Relaxed structures: Cu9Al4

One point defect at a time was put into Cu9Al4: Al vacancy (11-fold site); Cu vacancy (site 4 of 6). The perfect cell has 52 atoms. Its lattice was held, and the atoms relaxed.

Cu9Al4 (P-43m), relaxed in r2SCAN (our DFT code):
{"group": "P-43m", "cell": {"a": 8.624}, "sites": [["Al", "4e", 0.1213, 0.1213, 0.1213], ["Al", "12i", 0.1906, 0.1906, 0.5349], ["Cu", "4e", 0.1691, 0.1691, 0.8309], ["Cu", "4e", 0.3256, 0.3256, 0.3256], ["Cu", "4e", 0.3947, 0.3947, 0.6053], ["Cu", "6f", 0, 0, 0.3558], ["Cu", "6g", 0.1452, 0.5, 0.5], ["Cu", "12i", 0.0311, 0.3164, 0.3164]]}

Cu9Al4 (P-43m), relaxed in PBEsol (our DFT code):
{"group": "P-43m", "cell": {"a": 8.605}, "sites": [["Al", "4e", 0.1227, 0.1227, 0.1227], ["Al", "12i", 0.1907, 0.1907, 0.5347], ["Cu", "4e", 0.1687, 0.1687, 0.8313], ["Cu", "4e", 0.3255, 0.3255, 0.3255], ["Cu", "4e", 0.3949, 0.3949, 0.6051], ["Cu", "6f", 0, 0, 0.3559], ["Cu", "6g", 0.145, 0.5, 0.5], ["Cu", "12i", 0.0303, 0.3168, 0.3168]]}

Cu9Al4 (P-43m), relaxed in vdW-DF3-opt1 (Quantum ESPRESSO):
{"group": "P-43m", "cell": {"a": 8.608}, "sites": [["Al", "4e", 0.1226, 0.1226, 0.1226], ["Al", "12i", 0.1907, 0.1907, 0.5347], ["Cu", "4e", 0.1686, 0.1686, 0.8314], ["Cu", "4e", 0.3252, 0.3252, 0.3252], ["Cu", "4e", 0.3945, 0.3945, 0.6055], ["Cu", "6f", 0, 0, 0.3561], ["Cu", "6g", 0.1448, 0.5, 0.5], ["Cu", "12i", 0.0303, 0.3167, 0.3167]]}

Cu9Al4 (P-43m), relaxed in r2SCAN+D4 (our DFT code):
{"group": "P-43m", "cell": {"a": 8.587}, "sites": [["Al", "4e", 0.1212, 0.1212, 0.1212], ["Al", "12i", 0.1904, 0.1904, 0.5348], ["Cu", "4e", 0.1692, 0.1692, 0.8308], ["Cu", "4e", 0.3256, 0.3256, 0.3256], ["Cu", "4e", 0.3945, 0.3945, 0.6055], ["Cu", "6f", 0, 0, 0.3558], ["Cu", "6g", 0.1451, 0.5, 0.5], ["Cu", "12i", 0.0311, 0.3163, 0.3163]]}

Cu9Al4 (P-43m), relaxed in LDA (SIESTA):
{"group": "P-43m", "cell": {"a": 8.492}, "sites": [["Al", "4e", 0.1243, 0.1243, 0.1243], ["Al", "12i", 0.1908, 0.1908, 0.5344], ["Cu", "4e", 0.168, 0.168, 0.832], ["Cu", "4e", 0.3257, 0.3257, 0.3257], ["Cu", "4e", 0.3956, 0.3956, 0.6044], ["Cu", "6f", 0, 0, 0.3554], ["Cu", "6g", 0.1452, 0.5, 0.5], ["Cu", "12i", 0.0295, 0.3174, 0.3174]]}

A neutral Al vacancy (11-fold site) in Cu9Al4 (P-43m), 52-atom cell, relaxed in r2SCAN (our DFT code):
51
Lattice="8.6239 0 0 0 8.6239 0 0 0 8.6239" pbc="T T T"
Cu 3.05 0.019 0.021
Cu 8.576 3.116 0.048
Cu 5.547 8.612 0.001
Cu 2.719 2.717 0.244
Cu 5.986 5.719 0.27
Al 1.017 1.121 1.112
Al 7.513 7.521 1.111
Cu 4.245 4.327 1.241
Cu 7.129 1.448 1.495
Cu 1.436 7.186 1.47
Al 4.585 1.633 1.587
Al 1.682 4.626 1.588
Al 4.046 6.928 1.584
Cu 0.108 2.936 2.65
Cu 8.354 5.719 2.638
Cu 2.759 0.225 2.735
Cu 2.796 2.79 2.794
Cu 5.862 5.758 2.762
Cu 5.851 8.376 2.772
Cu -0.001 8.612 3.077
Cu 5.344 3.356 3.28
Cu 3.445 5.18 3.391
Al 7.037 1.633 4.039
Al 1.622 6.938 3.989
Cu 4.309 1.257 4.314
Cu 1.254 4.311 4.323
Cu 4.296 7.352 4.328
Cu 7.383 4.327 4.379
Al 1.608 1.631 4.57
Al 7.04 6.928 4.578
Cu 3.417 3.377 5.207
Cu 5.233 5.18 5.179
Cu 8.603 0.019 5.573
Cu 5.83 2.79 5.828
Cu 2.845 5.789 5.779
Cu 5.889 0.225 5.865
Cu 8.38 2.717 5.905
Cu 2.697 8.328 5.927
Cu 0.339 5.972 5.954
Al 7.036 4.626 6.942
Al 4.054 1.631 7.016
Al 1.629 4.021 6.995
Al 4.635 6.938 7.002
Cu 1.462 1.474 7.162
Cu 7.154 7.186 7.188
Cu 4.301 4.311 7.37
Al 7.512 1.121 7.607
Al 0.966 7.695 7.658
Cu 2.67 5.972 8.285
Cu 5.974 2.936 8.516
Cu 0.018 5.593 8.606

A neutral Al vacancy (11-fold site) in Cu9Al4 (P-43m), 52-atom cell, relaxed in PBEsol (our DFT code):
51
Lattice="8.6046 0 0 0 8.6046 0 0 0 8.6046" pbc="T T T"
Cu 3.043 0.019 0.024
Cu 8.564 3.104 0.041
Cu 5.533 8.579 0.006
Cu 2.715 2.713 0.236
Cu 5.976 5.694 0.266
Al 1.031 1.14 1.14
Al 7.482 7.487 1.122
Cu 4.228 4.324 1.238
Cu 7.12 1.43 1.485
Cu 1.427 7.177 1.462
Al 4.579 1.634 1.579
Al 1.684 4.615 1.585
Al 4.039 6.911 1.589
Cu 0.06 2.982 2.616
Cu 8.339 5.694 2.628
Cu 2.757 0.219 2.735
Cu 2.792 2.782 2.787
Cu 5.852 5.734 2.753
Cu 5.834 8.36 2.77
Cu 8.598 8.579 3.072
Cu 5.34 3.347 3.265
Cu 3.438 5.162 3.39
Al 7.026 1.634 4.026
Al 1.621 6.916 3.978
Cu 4.303 1.252 4.301
Cu 1.248 4.291 4.314
Cu 4.286 7.335 4.318
Cu 7.367 4.324 4.377
Al 1.597 1.628 4.549
Al 7.015 6.911 4.565
Cu 3.412 3.364 5.193
Cu 5.215 5.162 5.167
Cu 8.58 0.019 5.561
Cu 5.87 0.219 5.847
Cu 5.817 2.782 5.813
Cu 2.836 5.778 5.768
Cu 8.368 2.713 5.89
Cu 0.329 5.953 5.933
Cu 2.698 8.321 5.906
Al 7.02 4.615 6.92
Al 4.056 1.628 7.008
Al 1.629 4.013 6.976
Al 4.626 6.916 6.983
Cu 1.453 1.465 7.152
Cu 7.143 7.177 7.177
Cu 4.291 4.291 7.356
Al 7.464 1.14 7.574
Al 0.978 7.666 7.627
Cu 2.672 5.953 8.275
Cu 5.988 2.982 8.544
Cu 0.018 5.579 8.587

A neutral Al vacancy (11-fold site) in Cu9Al4 (P-43m), 52-atom cell, relaxed in vdW-DF3-opt1 (Quantum ESPRESSO):
51
Lattice="8.6081 0 0 0 8.6081 0 0 0 8.6081" pbc="T T T"
Cu 3.046 0.019 0.027
Cu 8.574 3.103 0.034
Cu 5.532 8.573 0.008
Cu 2.714 2.715 0.234
Cu 5.972 5.702 0.26
Al 7.481 7.483 1.127
Al 1.033 1.147 1.152
Cu 4.227 4.329 1.239
Cu 7.126 1.422 1.482
Cu 1.425 7.182 1.461
Al 4.585 1.639 1.57
Al 1.685 4.618 1.584
Al 4.039 6.914 1.597
Cu 0.032 3.014 2.594
Cu 8.349 5.702 2.637
Cu 2.76 0.219 2.735
Cu 5.862 5.734 2.746
Cu 2.789 2.777 2.785
Cu 5.835 8.364 2.773
Cu 8.6 8.573 3.076
Cu 5.356 3.345 3.252
Cu 3.438 5.161 3.392
Al 7.038 1.639 4.023
Al 1.628 6.918 3.979
Cu 4.309 1.253 4.299
Cu 1.247 4.283 4.317
Cu 4.286 7.338 4.322
Cu 7.369 4.329 4.381
Al 1.595 1.625 4.549
Al 7.011 6.914 4.569
Cu 3.409 3.358 5.199
Cu 5.216 5.161 5.171
Cu 8.581 0.019 5.562
Cu 5.873 0.219 5.849
Cu 5.823 2.777 5.819
Cu 2.833 5.782 5.775
Cu 8.374 2.715 5.894
Cu 0.326 5.956 5.929
Cu 2.699 8.327 5.909
Al 7.024 4.618 6.923
Al 4.059 1.625 7.013
Al 1.629 4.017 6.979
Al 4.63 6.918 6.98
Cu 1.451 1.462 7.157
Cu 7.147 7.182 7.183
Cu 4.292 4.283 7.361
Al 7.456 1.147 7.575
Al 0.979 7.667 7.629
Cu 2.679 5.956 8.282
Cu 6.014 3.014 8.576
Cu 0.016 5.576 8.592

A neutral Al vacancy (11-fold site) in Cu9Al4 (P-43m), 52-atom cell, relaxed in r2SCAN+D4 (our DFT code):
51
Lattice="8.5867 0 0 0 8.5867 0 0 0 8.5867" pbc="T T T"
Cu 3.037 0.018 0.021
Cu 8.538 3.105 0.049
Cu 5.523 8.572 0.001
Cu 2.704 2.708 0.242
Cu 5.966 5.692 0.272
Al 1.012 1.118 1.11
Al 7.483 7.495 1.104
Cu 4.226 4.31 1.234
Cu 7.094 1.447 1.493
Cu 1.43 7.156 1.464
Al 4.561 1.621 1.576
Al 1.677 4.608 1.581
Al 4.028 6.898 1.578
Cu 0.098 2.933 2.635
Cu 8.315 5.692 2.621
Cu 2.747 0.223 2.726
Cu 5.838 5.73 2.749
Cu 2.783 2.776 2.781
Cu 5.826 8.338 2.76
Cu 8.585 8.572 3.064
Cu 5.337 3.334 3.25
Cu 3.431 5.155 3.377
Al 7.011 1.621 4.026
Al 1.615 6.906 3.97
Cu 4.292 1.253 4.295
Cu 1.249 4.292 4.305
Cu 4.279 7.319 4.308
Cu 7.353 4.31 4.361
Al 1.595 1.624 4.546
Al 7.009 6.898 4.559
Cu 3.401 3.357 5.186
Cu 5.21 5.155 5.156
Cu 8.566 0.018 5.55
Cu 5.861 0.223 5.84
Cu 5.806 2.776 5.804
Cu 2.832 5.765 5.755
Cu 8.345 2.708 5.883
Cu 0.337 5.947 5.928
Cu 2.687 8.294 5.9
Al 7.005 4.608 6.91
Al 4.041 1.624 6.992
Al 1.62 4.007 6.967
Al 4.617 6.906 6.972
Cu 1.457 1.469 7.13
Cu 7.123 7.156 7.156
Cu 4.282 4.292 7.337
Al 7.477 1.118 7.575
Al 0.962 7.663 7.625
Cu 2.659 5.947 8.25
Cu 5.952 2.933 8.488
Cu 0.016 5.569 8.571

A neutral Al vacancy (11-fold site) in Cu9Al4 (P-43m), 52-atom cell, relaxed in LDA (SIESTA):
51
Lattice="8.4924 0 0 0 8.4924 0 0 0 8.4924" pbc="T T T"
Cu 3.004 0.017 0.02
Cu 8.451 3.06 0.041
Cu 5.467 8.47 0.007
Cu 2.691 2.683 0.224
Cu 5.9 5.614 0.259
Al 1.042 1.138 1.14
Al 7.375 7.378 1.117
Cu 4.174 4.27 1.225
Cu 1.403 7.088 1.438
Cu 7.038 1.406 1.455
Al 4.521 1.616 1.567
Al 1.663 4.551 1.565
Al 3.986 6.822 1.571
Cu 0.052 2.944 2.592
Cu 8.234 5.614 2.592
Cu 2.733 0.204 2.702
Cu 5.774 5.652 2.719
Cu 5.753 8.259 2.74
Cu 2.752 2.746 2.751
Cu 8.486 8.47 3.025
Cu 5.239 3.31 3.254
Cu 3.395 5.092 3.353
Al 1.598 6.824 3.926
Al 6.926 1.616 3.971
Cu 4.24 1.233 4.253
Cu 1.233 4.237 4.256
Cu 7.268 4.27 4.319
Cu 4.232 7.236 4.26
Al 1.583 1.608 4.49
Al 6.922 6.822 4.506
Cu 3.377 3.332 5.115
Cu 5.14 5.092 5.097
Cu 8.472 0.017 5.489
Cu 5.741 2.746 5.74
Cu 2.798 5.705 5.695
Cu 5.79 0.204 5.76
Cu 8.268 2.683 5.801
Cu 2.667 8.218 5.825
Cu 0.321 5.872 5.854
Al 6.927 4.551 6.829
Al 4.002 1.608 6.91
Al 1.613 3.96 6.88
Al 4.566 6.824 6.894
Cu 1.424 1.443 7.068
Cu 7.055 7.088 7.089
Cu 4.236 4.237 7.259
Al 7.352 1.138 7.45
Al 0.975 7.558 7.517
Cu 2.639 5.872 8.172
Cu 5.9 2.944 8.44
Cu 0.022 5.507 8.47

A neutral Cu vacancy (site 4 of 6) in Cu9Al4 (P-43m), 52-atom cell, relaxed in r2SCAN (our DFT code):
51
Lattice="8.6239 0 0 0 8.6239 0 0 0 8.6239" pbc="T T T"
Cu 5.877 5.877 0.267
Al 1.216 1.216 1.057
Al 7.57 7.57 1.073
Cu 4.25 4.25 1.213
Cu 7.173 1.451 1.464
Al 4.533 1.662 1.543
Al 1.662 4.533 1.543
Cu 1.451 7.173 1.464
Al 6.955 4.006 1.652
Al 4.006 6.955 1.652
Cu 2.765 0.251 2.722
Cu 0.251 2.765 2.722
Cu 8.389 5.859 2.721
Cu 5.859 8.389 2.721
Cu 2.788 2.788 2.815
Cu 5.826 5.826 2.8
Cu 0.026 0.026 3.039
Cu 5.185 3.37 3.377
Cu 3.37 5.185 3.377
Al 6.999 1.636 4.029
Al 1.636 6.999 4.029
Cu 4.308 1.244 4.326
Cu 1.244 4.308 4.326
Cu 7.353 4.294 4.297
Cu 4.294 7.353 4.297
Al 1.616 1.616 4.602
Al 6.982 6.982 4.613
Cu 5.192 5.192 5.161
Cu 3.36 3.36 5.277
Cu 8.62 8.62 5.55
Cu 5.797 2.8 5.814
Cu 2.8 5.797 5.814
Cu 5.877 0.276 5.914
Cu 8.379 2.768 5.928
Cu 0.276 5.877 5.914
Cu 2.768 8.379 5.928
Al 6.959 4.646 6.944
Al 4.646 6.959 6.944
Al 3.989 1.71 7.117
Al 1.71 3.989 7.117
Cu 1.474 1.474 7.186
Cu 7.182 7.182 7.183
Cu 4.35 4.35 7.358
Al 7.599 1.043 7.583
Al 1.043 7.599 7.583
Cu 5.928 2.752 8.355
Cu 2.752 5.928 8.355
Cu 5.56 0.001 8.616
Cu 8.569 3.072 8.608
Cu 0.001 5.56 8.616
Cu 3.072 8.569 8.608

A neutral Cu vacancy (site 4 of 6) in Cu9Al4 (P-43m), 52-atom cell, relaxed in PBEsol (our DFT code):
51
Lattice="8.6046 0 0 0 8.6046 0 0 0 8.6046" pbc="T T T"
Cu 5.858 5.858 0.263
Al 1.257 1.257 1.064
Al 7.538 7.538 1.087
Cu 4.233 4.233 1.205
Cu 7.165 1.441 1.454
Al 4.516 1.661 1.538
Al 1.661 4.516 1.538
Cu 1.441 7.165 1.454
Al 6.936 3.996 1.65
Al 3.996 6.936 1.65
Cu 2.761 0.243 2.723
Cu 0.243 2.761 2.723
Cu 8.378 5.835 2.713
Cu 5.835 8.378 2.713
Cu 2.784 2.784 2.817
Cu 5.813 5.813 2.794
Cu 0.039 0.039 3.025
Cu 5.175 3.368 3.372
Cu 3.368 5.175 3.372
Al 6.979 1.629 4.021
Al 1.629 6.979 4.021
Cu 4.299 1.242 4.316
Cu 1.242 4.299 4.316
Cu 7.34 4.285 4.289
Cu 4.285 7.34 4.289
Al 1.62 1.62 4.598
Al 6.97 6.97 4.593
Cu 5.185 5.185 5.153
Cu 3.362 3.362 5.259
Cu 8.601 8.601 5.532
Cu 5.784 2.791 5.802
Cu 2.791 5.784 5.802
Cu 5.853 0.267 5.899
Cu 8.368 2.768 5.911
Cu 0.267 5.853 5.899
Cu 2.768 8.368 5.911
Al 6.943 4.629 6.932
Al 4.629 6.943 6.932
Al 3.971 1.718 7.107
Al 1.718 3.971 7.107
Cu 1.46 1.46 7.174
Cu 7.166 7.166 7.168
Cu 4.342 4.342 7.343
Al 7.565 1.049 7.548
Al 1.049 7.565 7.548
Cu 5.91 2.746 8.343
Cu 2.746 5.91 8.343
Cu 5.546 0.001 8.598
Cu 8.541 3.064 8.582
Cu 0.001 5.546 8.598
Cu 3.064 8.541 8.582

A neutral Cu vacancy (site 4 of 6) in Cu9Al4 (P-43m), 52-atom cell, relaxed in vdW-DF3-opt1 (Quantum ESPRESSO):
51
Lattice="8.6081 0 0 0 8.6081 0 0 0 8.6081" pbc="T T T"
Cu 5.857 5.857 0.262
Al 1.259 1.259 1.066
Al 7.538 7.538 1.091
Cu 4.228 4.228 1.203
Cu 7.169 1.44 1.455
Al 4.518 1.662 1.537
Al 1.662 4.518 1.537
Cu 1.44 7.169 1.455
Al 6.938 3.997 1.65
Al 3.997 6.938 1.65
Cu 2.763 0.244 2.721
Cu 0.244 2.763 2.721
Cu 8.385 5.834 2.714
Cu 5.834 8.385 2.714
Cu 2.781 2.781 2.809
Cu 5.82 5.82 2.791
Cu 0.042 0.042 3.028
Cu 5.179 3.367 3.37
Cu 3.367 5.179 3.37
Al 6.982 1.63 4.021
Al 1.63 6.982 4.021
Cu 4.299 1.241 4.319
Cu 1.241 4.299 4.319
Cu 7.346 4.284 4.291
Cu 4.284 7.346 4.291
Al 1.622 1.622 4.6
Al 6.975 6.975 4.593
Cu 5.191 5.191 5.158
Cu 3.36 3.36 5.263
Cu 8.607 8.607 5.531
Cu 5.79 2.789 5.806
Cu 2.789 5.79 5.806
Cu 5.859 0.267 5.902
Cu 8.372 2.764 5.913
Cu 0.267 5.859 5.902
Cu 2.764 8.372 5.913
Al 6.949 4.628 6.935
Al 4.628 6.949 6.935
Al 3.974 1.718 7.108
Al 1.718 3.974 7.108
Cu 1.466 1.466 7.185
Cu 7.169 7.169 7.173
Cu 4.341 4.341 7.348
Al 7.569 1.049 7.553
Al 1.049 7.569 7.553
Cu 5.91 2.746 8.348
Cu 2.746 5.91 8.348
Cu 5.546 0 8.602
Cu 8.55 3.067 8.588
Cu 0 5.546 8.602
Cu 3.067 8.55 8.588

A neutral Cu vacancy (site 4 of 6) in Cu9Al4 (P-43m), 52-atom cell, relaxed in r2SCAN+D4 (our DFT code):
51
Lattice="8.5867 0 0 0 8.5867 0 0 0 8.5867" pbc="T T T"
Cu 5.852 5.852 0.266
Al 1.213 1.213 1.054
Al 7.539 7.539 1.068
Cu 4.228 4.228 1.202
Cu 7.139 1.448 1.461
Al 4.509 1.652 1.531
Al 1.652 4.509 1.531
Cu 1.448 7.139 1.461
Al 6.927 3.991 1.642
Al 3.991 6.927 1.642
Cu 2.753 0.249 2.713
Cu 0.249 2.753 2.713
Cu 8.352 5.835 2.71
Cu 5.835 8.352 2.71
Cu 2.775 2.775 2.8
Cu 5.8 5.8 2.787
Cu 0.025 0.025 3.026
Cu 5.165 3.351 3.355
Cu 3.351 5.165 3.355
Al 6.97 1.627 4.015
Al 1.627 6.97 4.015
Cu 4.29 1.237 4.308
Cu 1.237 4.29 4.308
Cu 7.322 4.274 4.278
Cu 4.274 7.322 4.278
Al 1.609 1.609 4.582
Al 6.951 6.951 4.595
Cu 5.167 5.167 5.134
Cu 3.344 3.344 5.252
Cu 8.583 8.583 5.527
Cu 5.771 2.789 5.787
Cu 2.789 5.771 5.787
Cu 5.852 0.277 5.892
Cu 8.343 2.757 5.905
Cu 0.277 5.852 5.892
Cu 2.757 8.343 5.905
Al 6.927 4.628 6.912
Al 4.628 6.927 6.912
Al 3.971 1.707 7.091
Al 1.707 3.971 7.091
Cu 1.471 1.471 7.155
Cu 7.151 7.151 7.152
Cu 4.331 4.331 7.327
Al 7.57 1.037 7.555
Al 1.037 7.57 7.555
Cu 5.906 2.741 8.317
Cu 2.741 5.906 8.317
Cu 5.535 -0.001 8.578
Cu 8.533 3.059 8.571
Cu -0.001 5.535 8.578
Cu 3.059 8.533 8.571

A neutral Cu vacancy (site 4 of 6) in Cu9Al4 (P-43m), 52-atom cell, relaxed in LDA (SIESTA):
51
Lattice="8.4924 0 0 0 8.4924 0 0 0 8.4924" pbc="T T T"
Cu 5.776 5.776 0.251
Al 1.256 1.256 1.062
Al 7.422 7.422 1.091
Cu 4.185 4.185 1.195
Cu 7.082 1.414 1.427
Cu 1.414 7.082 1.427
Al 4.46 1.644 1.525
Al 1.644 4.46 1.525
Al 6.84 3.943 1.629
Al 3.943 6.84 1.629
Cu 2.732 0.231 2.693
Cu 0.231 2.732 2.693
Cu 8.282 5.745 2.68
Cu 5.745 8.282 2.68
Cu 2.751 2.751 2.785
Cu 5.737 5.737 2.758
Cu 0.047 0.047 2.981
Cu 5.104 3.337 3.342
Cu 3.337 5.104 3.342
Al 6.884 1.611 3.966
Al 1.611 6.884 3.966
Cu 7.245 4.234 4.237
Cu 4.234 7.245 4.237
Cu 4.241 1.231 4.259
Cu 1.231 4.241 4.259
Al 1.603 1.603 4.539
Al 6.882 6.882 4.523
Cu 5.117 5.117 5.089
Cu 3.331 3.331 5.18
Cu 8.489 8.489 5.461
Cu 5.709 2.755 5.726
Cu 2.755 5.709 5.726
Cu 5.769 0.254 5.814
Cu 8.265 2.734 5.825
Cu 0.254 5.769 5.814
Cu 2.734 8.265 5.825
Al 6.854 4.561 6.847
Al 4.561 6.854 6.847
Al 3.919 1.693 7.006
Al 1.693 3.919 7.006
Cu 1.432 1.432 7.084
Cu 7.073 7.073 7.077
Cu 4.285 4.285 7.246
Al 7.449 1.043 7.432
Al 1.043 7.449 7.432
Cu 5.83 2.71 8.239
Cu 2.71 5.83 8.239
Cu 5.476 0.001 8.489
Cu 8.424 3.019 8.469
Cu 0.001 5.476 8.489
Cu 3.019 8.424 8.469
